Relaxed structures: Si2CGe

In Si2CGe, every Si atom was replaced by Sn or Pb. Each began in the structure of Si2CGe, and the atoms and the lattice relaxed within its symmetry.

Pb2CGe (P-4m2), relaxed in PBE:
{"group": "P-4m2", "cell": {"a": 4.049, "c": 6.363}, "sites": [["C", "1c", 0.5, 0.5, 0.5], ["Ge", "1a", 0, 0, 0], ["Pb", "2g", 0, 0.5, 0.7037]]}
